Crystal record: Al6PSb5 (Pm)

Al6PSb5 was built from Al6PAs5 (Pm; itself made from AlAs by substitution) by replacing As by Sb.

The geometry is from r2SCAN (VASP, 450 eV cutoff) under symmetry constraints. Single-point runs followed with the hybrid HSE06@PBE (GPAW). Values from PBEsol (VASP) follow a separate relaxation.

Computing times, on virtual CPUs of a shared server
Method | k-points | One run
r2SCAN (VASP) | 4×6×3 | not given
r2SCAN (GPAW) | 4×6×3 | 17 min on 8 CPUs
PBEsol (VASP) | 4×6×3 | not given
mBJ (VASP) | 4×6×3 | not given
HSE06@PBE (GPAW) | 2×4×2 | 2.9 min on 4 CPUs
One run is the wall time to compute the 12-atom cell from scratch, at fixed geometry with those k-points, plus any analysis of its bands, orbitals and charges, which differs between methods.

The formation energy's elemental references include orthorhombic P.

Band gap (eV): r2SCAN gives 0.93, HSE06@PBE gives 1.19, PBEsol gives 0.53
Formation energy (eV/atom): r2SCAN gives −0.298, PBEsol gives −0.153
Volume per atom (Å³): r2SCAN gives 27.86, PBEsol gives 27.67
Harmonic-mean electron mass (m_e): r2SCAN gives 0.221, PBEsol gives 0.171

In r2SCAN the gap is direct; the valence edge is mainly Sb p; the conduction edge is mainly Al s and P s.

At 0 K, the machine-learned potential PET-OMat-S finds no imaginary vibration in a supercell of 24 atoms.

data_Al6PSb5
_symmetry_space_group_name_H-M 'Pm'
_symmetry_Int_Tables_number 6
_cell_length_a 7.424
_cell_length_b 4.289
_cell_length_c 10.498
_cell_angle_alpha 90
_cell_angle_beta 90.04
_cell_angle_gamma 90
loop_
_atom_site_label
_atom_site_fract_x
_atom_site_fract_y
_atom_site_fract_z
Al1 0.9973 0 0.9936
Al2 0.3561 0 0.6596
Al3 0.6665 0 0.3553
Al4 0.5025 0.5 0.0067
Al5 0.8128 0.5 0.6535
Al6 0.166 0.5 0.3318
P1 0.6675 0 0.5843
Sb1 0.3379 0 0.9155
Sb2 0.9936 0 0.2488
Sb3 0.8281 0.5 0.9069
Sb4 0.1663 0.5 0.5837
Sb5 0.5055 0.5 0.2602